Monoclinic CaTiBr5 from first principles

This crystal was built from CaTiF5 (C2/c) by replacing F by Br.

Method
Structure relaxed by r2SCAN in our DFT code. Relaxed separately: the hybrid HSE06 (our DFT code) and PBEsol (our DFT code).

Computing times, on virtual CPUs of a shared AMD EPYC server
Method | k-points | One run
r2SCAN (our DFT code) | 4×4×3 | 2.8 min on 2 CPUs
r2SCAN (VASP) | 4×4×3 | not given
PBEsol (our DFT code) | 4×4×3 | 1.8 min on 1 CPU
r2SCAN+D3(BJ) (our DFT code) | 4×4×3 | 64 s on 2 CPUs
HISS (our DFT code) | 4×4×3 | 2.4 min on 8 CPUs
HSE06 (our DFT code) | 4×4×3 | 2.4 min on 8 CPUs
PBEsol+DMFT (w2dynamics) | 6×6×4 | not given
One run is the wall time to compute the 14-atom cell from scratch, at fixed geometry with those k-points, plus any analysis of its bands, orbitals and charges, which differs between methods. DMFT's k-points and times are for primitive cells, which can have fewer atoms, and one run covers its bands and all the iterations of its loop.

A machine-learned potential finds that this structure, once disturbed, distorts and gains at least 11 meV per atom. The formation energy's elemental references include the Br2 molecule. Bulk CaTiBr5 was computed with parallel spins. At its relaxed geometry under PBEsol, the lower of two antiparallel starts ends within 15 meV per magnetic atom, so the true order is left open.

Properties
Property | r2SCAN | HSE06 | PBEsol
Band gap (eV) | 0.85 | 2.77 | 0.06
Formation energy (eV/atom) | −1.854 | −1.772 | −1.623
Spin moment per atom (μB) | 0.14 | 0.14 | 0.14
Volume per atom (Å³) | 31.51 | 32.21 | 30.08
Highest TO phonon at Γ (cm⁻¹) | n/a | n/a | 259

In r2SCAN the valence edge is mainly Ti d; the conduction edge is mainly Ti d. The hybrid HISS in our DFT code disagrees on the band gap, giving 3.77 eV. Dynamical mean-field theory (PBEsol+DMFT in w2dynamics; U = 4.6 eV and J = 0.57 eV on Ti d; a static U of 3 eV on Br p) describes the paramagnet at 600 K. Such results depend on U and J, and a gap is typically 0.6 eV off. The paramagnet is an insulator, whose states are 87% Ti d just below the gap and 89% just above. It has a gap of about 0.7 eV and unscreened d moments of up to 1.0 μB.

Stability
At 0 K, PBEsol finds a vibration that is very soft or unstable.

Structure
data_CaTiBr5
_symmetry_space_group_name_H-M 'C2/c'
_symmetry_Int_Tables_number 15
_cell_length_a 11.654
_cell_length_b 8.322
_cell_length_c 9.954
_cell_angle_alpha 90
_cell_angle_beta 113.95
_cell_angle_gamma 90
loop_
_atom_site_label
_atom_site_fract_x
_atom_site_fract_y
_atom_site_fract_z
Br1 0 0.0957 0.25
Br2 0.4466 0.1981 0.0207
Br3 0.2286 0.07 0.6285
Ca1 0 0.4537 0.25
Ti1 0 0 0

Ca has 7 Br at 2.90 to 3.26 Å; Ti has 6 Br at 2.51 to 2.62 Å.